Relaxed structures: Zn3MoN4

In Zn3MoN4, one Mo atom in 4 was replaced by V, Ta or W. All runs used one cell of 32 atoms, in which the atoms and the lattice relaxed.

Zn3MoN4 (Pmn21), relaxed in r2SCAN:
{"group": "Pmn2_1", "cell": {"a": 6.499, "b": 5.622, "c": 5.296}, "sites": [["Mo", "2a", 0, 0.8299, 0.5005], ["N", "2a", 0, 0.1429, 0.6166], ["N", "2a", 0, 0.8289, 0.1509], ["N", "4b", 0.2368, 0.6735, 0.6161], ["Zn", "2a", 0, 0.1669, 0.0004], ["Zn", "4b", 0.2486, 0.3323, 0.4993]]}

Zn3MoN4 (Pmn21), relaxed in PBEsol:
{"group": "Pmn2_1", "cell": {"a": 6.467, "b": 5.596, "c": 5.285}, "sites": [["Mo", "2a", 0, 0.8299, 0.5007], ["N", "2a", 0, 0.144, 0.6175], ["N", "2a", 0, 0.829, 0.1504], ["N", "4b", 0.2377, 0.6728, 0.6167], ["Zn", "2a", 0, 0.1666, 0.9998], ["Zn", "4b", 0.2486, 0.3321, 0.4986]]}

Zn3MoN4 (Pmn21), relaxed in r2SCAN+rVV10+SOC:
{"group": "Pmn2_1", "cell": {"a": 6.48, "b": 5.605, "c": 5.282}, "sites": [["Mo", "2a", 0, 0.83, 0.5005], ["N", "2a", 0, 0.1437, 0.6169], ["N", "2a", 0, 0.8292, 0.1502], ["N", "4b", 0.2372, 0.6732, 0.6164], ["Zn", "2a", 0, 0.1673, 0.0002], ["Zn", "4b", 0.2486, 0.3323, 0.4992]]}

Zn3MoN4 (Pmn21), relaxed in HISS+SOC:
{"group": "Pmn2_1", "cell": {"a": 6.487, "b": 5.612, "c": 5.272}, "sites": [["Mo", "2a", 0, 0.8298, 0.5001], ["N", "2a", 0, 0.1391, 0.6147], ["N", "2a", 0, 0.8282, 0.1543], ["N", "4b", 0.234, 0.6753, 0.6144], ["Zn", "2a", 0, 0.1661, 0.0011], ["Zn", "4b", 0.2484, 0.3323, 0.5001]]}

V substituting for Mo in Zn3MoN4 (Pmn21), 1 in 4, relaxed in r2SCAN:
32
Lattice="0 5.6014 5.2884 0 -5.5942 5.2808 6.4669 0.0036 5.2846" pbc="T T T"
N 0 -0.766 2.043
V 0 0.949 2.648
N 0 0.959 4.446
N 0 -4.635 4.466
N 1.703 -1.835 4.665
N 3.239 0.816 4.672
Zn 1.606 -3.741 5.331
Mo 3.234 -0.95 5.282
Zn 0 -0.89 5.253
Zn 1.593 1.854 5.264
Zn 0 4.695 5.336
N 3.222 -0.958 7.131
N 3.245 4.64 7.135
N 1.496 -3.791 7.326
N 0 -0.808 7.292
N 1.538 1.84 7.301
N 4.971 1.806 7.33
Zn 3.208 -4.649 7.925
Zn 1.59 -1.894 7.932
Zn 4.881 -1.834 7.927
Zn 3.259 0.949 7.928
Mo 0 0.958 7.91
Zn 4.877 3.704 7.935
Zn 1.586 3.764 7.931
N 4.764 -1.831 9.949
N 1.692 -1.814 9.953
N 3.228 0.82 9.957
N 4.775 3.783 9.956
Zn 4.874 1.857 10.549
Zn 4.861 -3.737 10.616
Mo 3.233 -0.947 10.566
N 4.929 1.843 12.586

V substituting for Mo in Zn3MoN4 (Pmn21), 1 in 4, relaxed in PBEsol:
32
Lattice="0 5.5749 5.2781 0 -5.5676 5.2703 6.4337 0.0037 5.2742" pbc="T T T"
N 0 -0.767 2.034
V 0 0.945 2.642
N 0 0.955 4.438
N 0 -4.614 4.458
N 1.687 -1.83 4.652
N 3.222 0.819 4.659
Zn 0 -0.884 5.247
Zn 1.597 -3.724 5.324
Mo 3.217 -0.946 5.269
Zn 1.584 1.844 5.259
Zn 0 4.675 5.328
N 3.205 -0.952 7.119
N 3.228 4.619 7.122
N 1.493 -3.771 7.309
N 0 -0.811 7.274
N 1.537 1.835 7.284
N 4.941 1.801 7.312
Zn 3.192 -4.628 7.912
Zn 1.584 -1.885 7.92
Zn 4.856 -1.824 7.915
Zn 3.242 0.943 7.916
Mo 0 0.953 7.891
Zn 1.578 3.747 7.919
Zn 4.85 3.687 7.923
N 1.677 -1.809 9.93
N 4.746 -1.826 9.926
N 3.212 0.823 9.933
N 4.757 3.762 9.934
Mo 3.217 -0.942 10.544
Zn 4.849 1.848 10.534
Zn 4.837 -3.72 10.598
N 4.896 1.838 12.559

V substituting for Mo in Zn3MoN4 (Pmn21), 1 in 4, relaxed in r2SCAN+rVV10+SOC:
32
Lattice="0 5.5834 5.2753 0 -5.5761 5.2675 6.4474 0.0037 5.2714" pbc="T T T"
N 0 -0.767 2.037
V 0 0.946 2.642
N 0 0.955 4.437
N 0 -4.621 4.456
N 1.695 -1.831 4.651
N 3.229 0.818 4.659
Zn 0 -0.89 5.241
Zn 1.6 -3.729 5.319
Mo 3.224 -0.947 5.268
Zn 1.588 1.848 5.252
Zn 0 4.679 5.324
N 3.212 -0.953 7.116
N 3.236 4.627 7.12
N 1.493 -3.778 7.306
N 0 -0.81 7.272
N 1.537 1.836 7.281
N 4.954 1.802 7.31
Zn 3.199 -4.632 7.906
Zn 1.586 -1.888 7.913
Zn 4.865 -1.828 7.908
Zn 3.249 0.948 7.91
Mo 0 0.955 7.889
Zn 4.862 3.692 7.917
Zn 1.582 3.752 7.912
N 1.684 -1.809 9.926
N 4.753 -1.827 9.923
N 3.218 0.822 9.93
N 4.764 3.77 9.93
Mo 3.224 -0.943 10.54
Zn 4.859 1.852 10.524
Zn 4.847 -3.725 10.59
N 4.911 1.839 12.552

Ta substituting for Mo in Zn3MoN4 (Pmn21), 1 in 4, relaxed in r2SCAN:
32
Lattice="0 5.6366 5.3075 0 -5.635 5.3058 6.5119 0.0008 5.3066" pbc="T T T"
N 0 -0.879 2.011
Ta 0 0.958 2.648
N 0 -4.674 4.507
N 0 0.966 4.576
N 1.717 -1.836 4.682
N 3.257 0.814 4.683
Zn 1.642 -3.754 5.324
Mo 3.255 -0.954 5.298
Zn 0 -0.911 5.313
Zn 1.618 1.869 5.316
Zn 0 4.687 5.322
N 3.262 -0.954 7.147
N 3.25 4.682 7.148
N 1.598 -3.765 7.317
N 4.914 1.871 7.318
N 0 -0.824 7.357
N 1.537 1.831 7.354
Zn 3.251 -4.682 7.958
Zn 1.635 -1.883 7.96
Zn 4.904 -1.878 7.957
Mo 0 0.948 7.964
Zn 3.261 0.953 7.959
Zn 1.608 3.758 7.958
Zn 4.876 3.753 7.961
N 1.723 -1.835 9.989
N 4.795 -1.836 9.988
N 3.255 0.815 9.99
N 4.789 3.801 9.99
Zn 4.87 -3.753 10.63
Mo 3.257 -0.954 10.604
Zn 4.894 1.87 10.623
N 4.975 1.832 12.66

Ta substituting for Mo in Zn3MoN4 (Pmn21), 1 in 4, relaxed in PBEsol:
32
Lattice="0 5.6098 5.2958 0 -5.6092 5.2952 6.4787 0.0003 5.2955" pbc="T T T"
N 0 -0.882 2.003
Ta 0 0.954 2.642
N 0 -4.654 4.498
N 0 0.961 4.57
N 1.701 -1.834 4.669
N 3.241 0.816 4.67
Zn 1.631 -3.739 5.316
Mo 3.237 -0.951 5.285
Zn 0 -0.908 5.303
Zn 1.612 1.861 5.308
Zn 0 4.669 5.313
N 3.245 -0.95 7.135
N 3.234 4.66 7.135
N 1.597 -3.744 7.299
N 0 -0.827 7.335
N 1.536 1.826 7.334
N 4.881 1.866 7.3
Zn 3.234 -4.665 7.946
Zn 1.627 -1.873 7.947
Zn 4.877 -1.869 7.945
Mo 0 0.942 7.943
Zn 3.244 0.944 7.947
Zn 1.602 3.741 7.945
Zn 4.852 3.737 7.948
N 1.708 -1.83 9.965
N 4.777 -1.833 9.964
N 3.238 0.816 9.965
N 4.771 3.78 9.965
Zn 4.848 -3.739 10.611
Mo 3.241 -0.95 10.58
Zn 4.867 1.861 10.603
N 4.943 1.827 12.63

Ta substituting for Mo in Zn3MoN4 (Pmn21), 1 in 4, relaxed in r2SCAN+rVV10+SOC:
32
Lattice="0 5.618 5.2933 0 -5.617 5.2923 6.4914 0.0005 5.2928" pbc="T T T"
N 0 -0.879 2.004
Ta 0 0.955 2.641
N 0 -4.661 4.498
N 0 0.961 4.567
N 1.708 -1.833 4.668
N 3.246 0.815 4.67
Zn 1.635 -3.743 5.31
Mo 3.244 -0.951 5.284
Zn 0 -0.912 5.299
Zn 1.614 1.864 5.303
Zn 0 4.67 5.308
N 3.251 -0.95 7.132
N 3.24 4.667 7.133
N 1.595 -3.752 7.297
N 0 -0.826 7.335
N 1.535 1.827 7.332
N 4.896 1.866 7.298
Zn 3.24 -4.667 7.939
Zn 1.63 -1.877 7.94
Zn 4.887 -1.872 7.937
Mo 0 0.944 7.941
Zn 3.251 0.951 7.94
Zn 1.604 3.746 7.938
Zn 4.861 3.741 7.941
N 1.715 -1.831 9.961
N 4.784 -1.832 9.961
N 3.245 0.816 9.962
N 4.777 3.787 9.962
Zn 4.856 -3.742 10.603
Mo 3.247 -0.951 10.577
Zn 4.877 1.865 10.596
N 4.956 1.828 12.625

W substituting for Mo in Zn3MoN4 (Pmn21), 1 in 4, relaxed in r2SCAN:
32
Lattice="0 5.625 5.2987 0 -5.626 5.2998 6.5031 -0.0005 5.2993" pbc="T T T"
N 0 -0.808 2.03
W 0 0.957 2.646
N 0 -4.664 4.501
N 0 0.963 4.505
N 1.712 -1.836 4.684
N 3.251 0.803 4.681
Zn 1.638 -3.755 5.299
Mo 3.252 -0.957 5.297
Zn 0 -0.94 5.301
Zn 1.636 1.869 5.307
Zn 0 4.682 5.293
N 3.253 -0.963 7.148
N 3.25 4.663 7.148
N 1.541 -3.788 7.332
N 0 -0.805 7.334
N 1.539 1.835 7.335
N 4.962 1.838 7.331
Zn 3.254 -4.688 7.948
Zn 3.249 0.938 7.947
Mo 0 0.955 7.948
Zn 1.62 -1.866 7.952
Zn 4.886 -1.873 7.953
Zn 1.617 3.753 7.952
Zn 4.883 3.759 7.952
N 1.714 -1.838 9.983
N 4.791 -1.837 9.984
N 3.252 0.802 9.981
N 4.789 3.787 9.982
Zn 4.865 -3.755 10.598
Mo 3.252 -0.958 10.596
Zn 4.867 1.869 10.606
N 4.964 1.834 12.635

W substituting for Mo in Zn3MoN4 (Pmn21), 1 in 4, relaxed in PBEsol:
32
Lattice="0 5.599 5.2879 0 -5.6003 5.2893 6.4717 -0.0007 5.2886" pbc="T T T"
N 0 -0.812 2.02
W 0 0.953 2.64
N 0 -4.644 4.495
N 0 0.958 4.5
N 1.698 -1.832 4.672
N 3.235 0.805 4.667
Zn 1.63 -3.739 5.291
Mo 3.236 -0.953 5.285
Zn 0 -0.934 5.293
Zn 1.628 1.86 5.299
Zn 0 4.662 5.284
N 3.237 -0.958 7.136
N 3.234 4.642 7.136
N 1.542 -3.766 7.313
N 0 -0.807 7.314
N 1.538 1.829 7.318
N 4.93 1.834 7.312
Zn 3.239 -4.668 7.935
Zn 1.613 -1.856 7.94
Zn 4.861 -1.864 7.94
Zn 3.233 0.931 7.934
Mo 0 0.951 7.931
Zn 1.61 3.736 7.94
Zn 4.859 3.743 7.939
N 1.699 -1.833 9.959
N 4.774 -1.832 9.96
N 3.236 0.805 9.956
N 4.772 3.766 9.959
Zn 4.842 -3.739 10.58
Mo 3.236 -0.954 10.573
Zn 4.843 1.859 10.588
N 4.934 1.829 12.606

W substituting for Mo in Zn3MoN4 (Pmn21), 1 in 4, relaxed in r2SCAN+rVV10+SOC:
32
Lattice="0 5.6069 5.2846 0 -5.6079 5.2857 6.4834 -0.0005 5.2852" pbc="T T T"
N 0 -0.809 2.022
W 0 0.954 2.639
N 0 -4.651 4.493
N 0 0.958 4.496
N 1.704 -1.832 4.67
N 3.241 0.805 4.667
Zn 1.633 -3.743 5.285
Mo 3.242 -0.954 5.282
Zn 0 -0.939 5.288
Zn 1.631 1.863 5.293
Zn 0 4.665 5.28
N 3.243 -0.958 7.133
N 3.24 4.649 7.132
N 1.539 -3.774 7.311
N 0 -0.807 7.312
N 1.537 1.831 7.314
N 4.945 1.833 7.31
Zn 3.244 -4.67 7.927
Zn 1.616 -1.86 7.932
Zn 4.871 -1.866 7.932
Zn 3.239 0.937 7.927
Mo 0 0.952 7.927
Zn 1.613 3.741 7.932
Zn 4.868 3.747 7.931
N 1.705 -1.834 9.954
N 4.78 -1.833 9.956
N 3.242 0.804 9.952
N 4.778 3.774 9.954
Zn 4.851 -3.743 10.571
Mo 3.242 -0.954 10.567
Zn 4.853 1.862 10.578
N 4.946 1.83 12.6

W substituting for Mo in Zn3MoN4 (Pmn21), 1 in 4, relaxed in HSE06:
32
Lattice="0 5.6457 5.3055 0 -5.6468 5.3067 6.5245 -0.0006 5.3061" pbc="T T T"
N 0 -0.796 2.039
W 0 0.962 2.65
N 0 -4.677 4.491
N 0 0.971 4.5
N 1.734 -1.834 4.699
N 3.262 0.785 4.696
Zn 1.646 -3.77 5.302
Mo 3.262 -0.962 5.304
Zn 0 -0.934 5.305
Zn 1.643 1.874 5.311
Zn 0 4.706 5.295
N 3.264 -0.97 7.14
N 3.26 4.676 7.14
N 1.535 -3.807 7.348
N 4.989 1.839 7.347
N 0 -0.788 7.353
N 1.528 1.832 7.354
Zn 3.265 -4.713 7.953
Zn 1.625 -1.872 7.959
Zn 4.904 -1.879 7.96
Zn 3.259 0.934 7.953
Mo 0 0.96 7.961
Zn 1.621 3.767 7.959
Zn 4.899 3.775 7.959
N 1.736 -1.837 10.004
N 4.791 -1.835 10.005
N 3.263 0.785 10.002
N 4.789 3.809 10.003
Zn 4.878 -3.77 10.608
Mo 3.262 -0.962 10.61
Zn 4.882 1.874 10.617
N 4.997 1.832 12.66

W substituting for Mo in Zn3MoN4 (Pmn21), 1 in 4, relaxed in HISS+SOC:
32
Lattice="0 5.6156 5.2745 0 -5.6165 5.2754 6.4918 -0.0004 5.275" pbc="T T T"
N 0 -0.791 2.028
W 0 0.956 2.635
N 0 -4.652 4.464
N 0 0.965 4.473
N 1.727 -1.822 4.672
N 3.245 0.78 4.669
Zn 1.638 -3.748 5.27
Mo 3.246 -0.956 5.273
Zn 0 -0.932 5.274
Zn 1.634 1.865 5.279
Zn 0 4.677 5.264
N 3.248 -0.964 7.097
N 3.244 4.652 7.097
N 1.526 -3.788 7.305
N 0 -0.783 7.312
N 1.518 1.821 7.312
N 4.966 1.828 7.305
Zn 3.249 -4.684 7.906
Zn 1.618 -1.863 7.911
Zn 4.879 -1.87 7.912
Zn 3.243 0.932 7.906
Mo 0 0.954 7.915
Zn 1.613 3.746 7.911
Zn 4.874 3.753 7.911
N 1.729 -1.825 9.946
N 4.765 -1.823 9.947
N 3.247 0.78 9.944
N 4.763 3.791 9.945
Zn 4.854 -3.748 10.545
Mo 3.246 -0.956 10.548
Zn 4.858 1.865 10.554
N 4.974 1.821 12.587
